RuBiSb (P21/c)

The starting structure is a calculated one from the Alexandria database (agm001018087).

VASP relaxed the cell in r2SCAN, with PBE PAW potentials (Ru_pv, Sb, Bi_d), a 450 eV cutoff, Gaussian smearing of 0.02 eV. That geometry also served for the hybrid HSE06 (VASP). A copy was also relaxed with PBEsol (VASP) and the machine-learned potential MACE-MPA-0.

Computing times, on virtual CPUs of a shared Intel Xeon server
Method | k-points | One run
r2SCAN (VASP) | 4×4×4 | not given
r2SCAN (GPAW) | 4×4×4 | 14 min on 8 CPUs
PBEsol (VASP) | 4×4×4 | not given
HSE06 (VASP) | 2×2×2 | not given
N12-SX (VASP) | 2×2×2 | not given
MACE-MPA-0 | n/a | under 1 s on 1 CPU
PBEsol+DMFT (w2dynamics) | 6×6×6 | not given
One run is the wall time to compute the 12-atom cell from scratch, at fixed geometry with those k-points, plus any analysis of its bands, orbitals and charges, which differs between methods. DMFT's k-points and times are for primitive cells, which can have fewer atoms, and one run covers its bands and all the iterations of its loop.

Spin-orbit coupling is left out of the properties listed below, though the crystal holds Bi and Sb.

data_RuBiSb
_symmetry_space_group_name_H-M 'P21/c'
_symmetry_Int_Tables_number 14
_cell_length_a 6.552
_cell_length_b 6.842
_cell_length_c 6.92
_cell_angle_alpha 90
_cell_angle_beta 118.2
_cell_angle_gamma 90
loop_
_atom_site_label
_atom_site_fract_x
_atom_site_fract_y
_atom_site_fract_z
Ru1 0.2411 0.0063 0.4926
Sb1 0.1551 0.3546 0.3072
Bi1 0.6598 0.3587 0.3234

At 0 K, PBEsol finds no imaginary vibration at the zone centre.

Property | r2SCAN | HSE06 | PBEsol | MACE-MPA-0
Band gap (eV) | 0.06 | 0.31 | 0.00 | n/a
Formation energy (eV/atom) | −0.102 | n/a | −0.079 | −0.079
Volume per atom (Å³) | 22.78 | n/a | 22.23 | 23.28
Bulk modulus (GPa) | n/a | n/a | 118 | 93
Shear modulus (GPa) | n/a | n/a | 69 | 53
Debye temperature from elasticity (K) | n/a | n/a | 297 | 264
Highest TO phonon at Γ (cm⁻¹) | n/a | n/a | 234 | 203

Dynamical mean-field theory (PBEsol+DMFT in w2dynamics; U = 4.7 eV and J = 0.62 eV on Ru d; a static U of 2 eV on Sb p) describes the paramagnet at 600 K. Such results depend on U and J, and some true Mott insulators stay metals. The paramagnet is a Fermi liquid. It has a mass enhancement of 1.1 and no large unscreened d moment.